Relaxed structures: CoRu2Cu

In CoRu2Cu, a fraction x of the Ru atoms was replaced by Al. Every composition used one cell of 8 atoms with 4 of these sites, and the atoms and the lattice relaxed.

CoRu2Cu (P4/mmm), spin-polarized, relaxed in r2SCAN:
{"group": "P4/mmm", "cell": {"a": 2.613, "c": 7.305}, "sites": [["Co", "1a", 0, 0, 0], ["Cu", "1b", 0, 0, 0.5], ["Ru", "2h", 0.5, 0.5, 0.2398]]}

CoRu2Cu (P4/mmm), spin-polarized, relaxed in r2SCAN+rVV10:
{"group": "P4/mmm", "cell": {"a": 2.605, "c": 7.268}, "sites": [["Co", "1a", 0, 0, 0], ["Cu", "1b", 0, 0, 0.5], ["Ru", "2h", 0.5, 0.5, 0.2401]]}

Co2AlRu3Cu2 (I4mm), spin-polarized, relaxed in r2SCAN:
{"group": "I4mm", "cell": {"a": 3.638, "c": 15.116}, "sites": [["Al", "2a", 0, 0, 0.1224], ["Co", "4b", 0, 0.5, 0.4971], ["Cu", "4b", 0, 0.5, 0.251], ["Ru", "2a", 0, 0, 0.3823], ["Ru", "2a", 0, 0, 0.6217], ["Ru", "2a", 0, 0, 0.8775]]}

Co2AlRu3Cu2 (I4mm), spin-polarized, relaxed in PBEsol:
{"group": "I4mm", "cell": {"a": 3.621, "c": 14.894}, "sites": [["Al", "2a", 0, 0, 0.1205], ["Co", "4b", 0, 0.5, 0.4954], ["Cu", "4b", 0, 0.5, 0.2515], ["Ru", "2a", 0, 0, 0.3831], ["Ru", "2a", 0, 0, 0.6221], ["Ru", "2a", 0, 0, 0.8805]]}

CoAlRuCu (I4/mmm), spin-polarized, relaxed in PBEsol:
{"group": "I4/mmm", "cell": {"a": 3.614, "c": 14.933}, "sites": [["Al", "4e", 0, 0, 0.372], ["Co", "4d", 0, 0.5, 0.25], ["Cu", "4c", 0, 0.5, 0], ["Ru", "4e", 0, 0, 0.1297]]}

CoAlRuCu (I4/mmm), spin-polarized, relaxed in r2SCAN+rVV10:
{"group": "I4/mmm", "cell": {"a": 3.609, "c": 15.239}, "sites": [["Al", "4e", 0, 0, 0.3748], ["Co", "4d", 0, 0.5, 0.25], ["Cu", "4c", 0, 0.5, 0], ["Ru", "4e", 0, 0, 0.128]]}

CoAlRuCu (I4/mmm), spin-polarized, relaxed in HSE06:
{"group": "I4/mmm", "cell": {"a": 3.593, "c": 15.876}, "sites": [["Al", "4e", 0, 0, 0.3693], ["Co", "4d", 0, 0.5, 0.25], ["Cu", "4c", 0, 0.5, 0], ["Ru", "4e", 0, 0, 0.1226]]}

CoAlRuCu (I4/mmm), spin-polarized, relaxed in HISS:
{"group": "I4/mmm", "cell": {"a": 3.578, "c": 15.997}, "sites": [["Al", "4e", 0, 0, 0.3677], ["Co", "4d", 0, 0.5, 0.25], ["Cu", "4c", 0, 0.5, 0], ["Ru", "4e", 0, 0, 0.1209]]}

Co2Al3RuCu2 (I4mm), spin-polarized, relaxed in PBEsol (doubtful: it relaxed to a cell whose proportions differ from the given one's by over 8%):
{"group": "I4mm", "cell": {"a": 3.887, "c": 12.88}, "sites": [["Al", "2a", 0, 0, 0.1182], ["Al", "2a", 0, 0, 0.3853], ["Al", "2a", 0, 0, 0.8791], ["Co", "4b", 0, 0.5, 0.4942], ["Cu", "4b", 0, 0.5, 0.2551], ["Ru", "2a", 0, 0, 0.6189]]}

CoAl2Cu (P4/mmm), spin-polarized, relaxed in r2SCAN:
{"group": "P4/mmm", "cell": {"a": 2.901, "c": 5.78}, "sites": [["Al", "2h", 0.5, 0.5, 0.2351], ["Co", "1a", 0, 0, 0], ["Cu", "1b", 0, 0, 0.5]]}

CoAl2Cu (P4/mmm), spin-polarized, relaxed in r2SCAN+rVV10:
{"group": "P4/mmm", "cell": {"a": 2.895, "c": 5.764}, "sites": [["Al", "2h", 0.5, 0.5, 0.2354], ["Co", "1a", 0, 0, 0], ["Cu", "1b", 0, 0, 0.5]]}

CoAl2Cu (P4/mmm), spin-polarized, relaxed in HSE06 (doubtful):
{"group": "P4/mmm", "cell": {"a": 2.94, "c": 5.753}, "sites": [["Al", "2h", 0.5, 0.5, 0.2331], ["Co", "1a", 0, 0, 0], ["Cu", "1b", 0, 0, 0.5]]}

CoAl2Cu (P4/mmm), spin-polarized, relaxed in HISS (doubtful):
{"group": "P4/mmm", "cell": {"a": 2.928, "c": 5.765}, "sites": [["Al", "2h", 0.5, 0.5, 0.2328], ["Co", "1a", 0, 0, 0], ["Cu", "1b", 0, 0, 0.5]]}
